Co5PdCu2O2 (I4/mmm)

This crystal was derived from Ni3CuO (Pm-3m) by replacing Ni by Pd, then replacing 83.3% of the Pd by Co in an ordered pattern.

Method
We optimised the atoms and lattice with plane-wave PBEsol in Quantum ESPRESSO, keeping the symmetry. We then ran r2SCAN-L (VASP) on the result. For comparison we relaxed it with the machine-learned potential SevenNet-0 and r2SCAN (VASP).

Computing times, on virtual CPUs of a shared Intel Xeon server
Method | k-points | One run
PBEsol (Quantum ESPRESSO) | 7×7×7 | 4 min on 8 CPUs
r2SCAN-L (VASP) | 7×7×7 | not given
r2SCAN (VASP) | 7×7×7 | not given
SevenNet-0 | n/a | under 1 s on 1 CPU
PBEsol+DMFT (w2dynamics) | 10×10×10 | not given
One run is the wall time to compute the 10-atom cell from scratch, at fixed geometry with those k-points, plus any analysis of its bands, orbitals and charges, which differs between methods. DMFT's k-points and times are for primitive cells, which can have fewer atoms, and one run covers its bands and all the iterations of its loop.

A machine-learned potential finds that this structure, once disturbed, distorts and gains at least 32 meV per atom. r2SCAN-L is an orbital-free form of r2SCAN, which takes the density's Laplacian in place of the kinetic energy density. The density of states is a broadened average over interpolated bands, and can be 20% or more from the value at the Fermi level itself. The spins were started parallel, and another order may lie lower.

Structure
The crystal is tetragonal (I4/mmm). Its primitive cell in POSCAR format:
Co5PdCu2O2
1.0
3.614 0 3.614
0 4.1831 3.614
0 -4.1831 3.614
O Co Pd Cu
2 5 1 2
Direct
0.5 0.288 0.712
0.5 0.712 0.288
0 0.5 0
0 0 0.5
0.5 0.5 0.5
0.5 0 0.5
0.5 0.5 0
0.5 0 0
0 0 0
0 0.5 0.5

Properties
Property | PBEsol | SevenNet-0 | r2SCAN-L | r2SCAN
Formation energy (eV/atom) | −0.016 | n/a | n/a | −0.062
Spin moment per atom (μB) | 0.67 | n/a | 0.64 | 0.79
Volume per atom (Å³) | 10.93 | 9.94 | n/a | 11.67
Bulk modulus (GPa) | n/a | 559 | n/a | n/a
Density of states within 0.4 eV of E_F (states/eV per atom) | 1.15 | n/a | 1.04 | 0.61

It has no band gap in PBEsol, and the states at the Fermi level are mainly Co d. The hybrid HSE06 in the program VASP has no result, as it failed a test of convergence. Dynamical mean-field theory (PBEsol+DMFT in w2dynamics; U = 8.1 eV and J = 0.88 eV on Co d; U = 5.2 eV and J = 0.7 eV on Pd d; a static U of 8 eV on O p) describes the paramagnet at 600 K. Such results depend on U and J, and some true Mott insulators stay metals. The paramagnet is a metal whose quasiparticles are damped, so its mass enhancement is rough. It has a mass enhancement of 5.0 and unscreened d moments of up to 1.2 μB.

Stability
At 0 K, SevenNet-0 finds it unstable, with imaginary vibration at the zone centre (down to 76i cm⁻¹).